Trigonal Ca3VRhO6 from first principles

The starting structure is that of Ca3CoRhO6 (R-3c), with Co replaced by V.

Method
VASP relaxed the atoms and the lattice in PBE+U, with PBE PAW potentials (O, Ca_pv, V_pv, Rh_pv), a 520 eV cutoff, Gaussian smearing of 0.05 eV, U = 3.25 eV on V d and 4×4×4 k-points along the computed cell's own vectors. r2SCAN was run once at that geometry, with no U, from the same starting spins. The spins are collinear and spin–orbit coupling is left out, so no moment has an orbital part. An atom's moment is the part within a sphere round it, so the atoms' moments needn't add up to the cell's. In a test, such moments on V to Ni lay typically 0.2 to 0.4 μB from measured ordered moments. In a test, a search of spin orders like the one below ended with antiparallel spins for three in four known antiferromagnets, and with parallel ones for seven in eight ferromagnets.

Computing times, on virtual CPUs of a shared server
Method | k-points | Work | Runs | Total CPU time
PBE+U (VASP) | 4×4×4 | 1 cell of 22 atoms, relaxed | 11 | 3 h
r2SCAN (VASP) | 4×4×4 | 1 cell of 22 atoms, fixed geometry | 1 | 28 min
A total includes any relaxation, mostly from another method's geometry, and further runs for band edges, spin states, other properties or references, whose cells and meshes can differ.

The PBE+U formation energy is against the pure elements, each relaxed by the same method but with no U on V. It includes the fitted corrections of Wang et al. (2021) that the Materials Project uses: −0.687 eV for each O and −1.700 eV for each V. In a test on known compounds, such values lay typically 0.05 eV per atom from measured enthalpies, and over 0.18 in one case of ten. It doesn't show whether the crystal is stable against other compounds.

Results
Net spin moment of the 22-atom cell: PBE+U gives 0.00 μB, r2SCAN gives 0.00 μB
Formation energy: PBE+U gives −2.642 eV/atom
Volume: PBE+U gives 12.20 Å³ per atom

In PBE+U the state given has antiparallel spins that cancel, and a gap at the computed k-points. Its spins started with sizes of 3 μB on V. The crystal was first relaxed from a start with parallel spins, and one other pattern of signs was then tried at that geometry. That lay 61 meV per atom of V below the first state, so it was relaxed in its turn and is the one given. The first had parallel spins, with a net moment of 4.00 μB for this cell. An order that wasn't tried may lie lower. The relaxation kept the symmetry of the atoms and their starting spins. Any distortions of under 0.02 Å were then averaged out.

Structure
The crystal is trigonal (R-3c). Its 22-atom cell in extended XYZ format, in Å:
22
Lattice="4.6433 2.6808 3.5949 -4.6433 2.6808 3.5949 0 -5.3616 3.5949" pbc="T T T"
O 0.535 1.491 4.114
O -1.559 -0.282 4.114
O 1.024 -1.209 4.114
O -3.084 -2.963 5.912
O 4.109 -1.19 5.912
O -1.024 4.153 5.912
O -0.535 -1.491 6.67
O 1.559 0.282 6.67
O -1.024 1.209 6.67
O 3.084 2.963 4.873
O -4.109 1.19 4.873
O 1.024 -4.153 4.873
Ca 1.702 -2.414 6.291
Ca 1.24 2.681 6.291
Ca -2.942 -0.267 6.291
Ca -1.24 -2.681 4.494
Ca 2.942 0.267 4.494
Ca -1.702 2.414 4.494
V 0 0 2.696
V 0 0 8.088
Rh 0 0 5.392
Rh 0 0 0

Spin moments in μB, in the same order of atoms:
PBE+U: 0.00 0.00 0.00 0.00 0.00 0.00 0.00 0.00 0.00 0.00 0.00 0.00 −0.01 −0.01 −0.01 0.01 0.01 0.01 1.89 −1.89 0.00 0.00
r2SCAN: −0.01 −0.01 −0.01 0.01 0.01 0.01 0.01 0.01 0.01 −0.01 −0.01 −0.01 0.00 0.00 0.00 0.00 0.00 0.00 1.84 −1.84 0.00 0.00